Tetragonal BaFe8Cd3 from first principles

The starting structure is that of SrCd11 (I41/amd), with the Cd on one of its sites replaced by Fe, and Sr replaced by Ba.

VASP relaxed the atoms and the lattice in PBE, with PBE PAW potentials (Fe_pv, Cd, Ba_sv_GW), a 520 eV cutoff, Gaussian smearing of 0.1 eV and 5×5×5 k-points along the computed cell's own vectors. The spins are collinear and spin–orbit coupling is left out, so no moment has an orbital part. An atom's moment is the part within a sphere round it, so the atoms' moments needn't add up to the cell's. In a test, such moments on V to Ni lay typically 0.2 to 0.4 μB from measured ordered moments.

Computing times, on virtual CPUs of a shared server
Method | k-points | Work | Runs | Total CPU time
PBE (VASP) | 5×5×5 | 1 cell of 24 atoms, relaxed | 2 | 2.8 h
A total includes any relaxation, mostly from another method's geometry, and further runs for band edges, spin states, other properties or references, whose cells and meshes can differ.

The PBE formation energy is against the pure elements, each relaxed by the same method, and has no fitted corrections. In a test on known compounds, such values lay typically 0.05 eV per atom from measured enthalpies, and over 0.18 in one case of ten.

The crystal is tetragonal (I41/amd). Its 24-atom cell in JSON:
{"lattice_angstrom": [[-5.5621, 5.5621, 3.3598], [5.5621, -5.5621, 3.3598], [5.5621, 5.5621, -3.3598]], "species": ["Fe", "Fe", "Fe", "Fe", "Fe", "Fe", "Fe", "Fe", "Fe", "Fe", "Fe", "Fe", "Fe", "Fe", "Fe", "Fe", "Cd", "Cd", "Cd", "Cd", "Cd", "Cd", "Ba", "Ba"], "fractional": [[0.4136, 0.8351, 0.1485], [0.1649, 0.3134, 0.5785], [0.4136, 0.2651, 0.5785], [0.7349, 0.3134, 0.1485], [0.3364, 0.9849, 0.9215], [0.6866, 0.2651, 0.8515], [0.0634, 0.9849, 0.6485], [0.0151, 0.6636, 0.0785], [0.3364, 0.4149, 0.3515], [0.0151, 0.9366, 0.3515], [0.6866, 0.8351, 0.4215], [0.7349, 0.5864, 0.4215], [0.5851, 0.6636, 0.6485], [0.0634, 0.4149, 0.0785], [0.5851, 0.9366, 0.9215], [0.1649, 0.5864, 0.8515], [0.875, 0.125, 0.75], [0.75, 0.25, 0.5], [0.0, 0.0, 0.0], [0.875, 0.625, 0.75], [0.875, 0.125, 0.25], [0.375, 0.125, 0.25], [0.5, 0.5, 0.0], [0.25, 0.75, 0.5]]}

Spin moments in μB, in the same order of atoms:
PBE: 2.60 2.60 2.60 2.60 2.60 2.60 2.60 2.60 2.60 2.60 2.60 2.60 2.60 2.60 2.60 2.60 −0.07 −0.05 −0.05 −0.07 −0.07 −0.07 −0.03 −0.03

Property | Method and value
Net spin moment of the 24-atom cell | PBE gives 40.34 μB
Formation energy | PBE gives 0.345 eV/atom
Volume | PBE gives 17.32 Å³ per atom

In PBE the state given has parallel spins, and no gap or one of under 0.1 eV. Its spins started with sizes of 3 μB on Fe. The crystal was relaxed from a start with parallel spins. No other order was tried, so the true one is left open. The relaxation kept the symmetry of the atoms and their starting spins. Any distortions of under 0.02 Å were then averaged out.

As the formation energy is positive, the crystal is unstable against its elements in this method.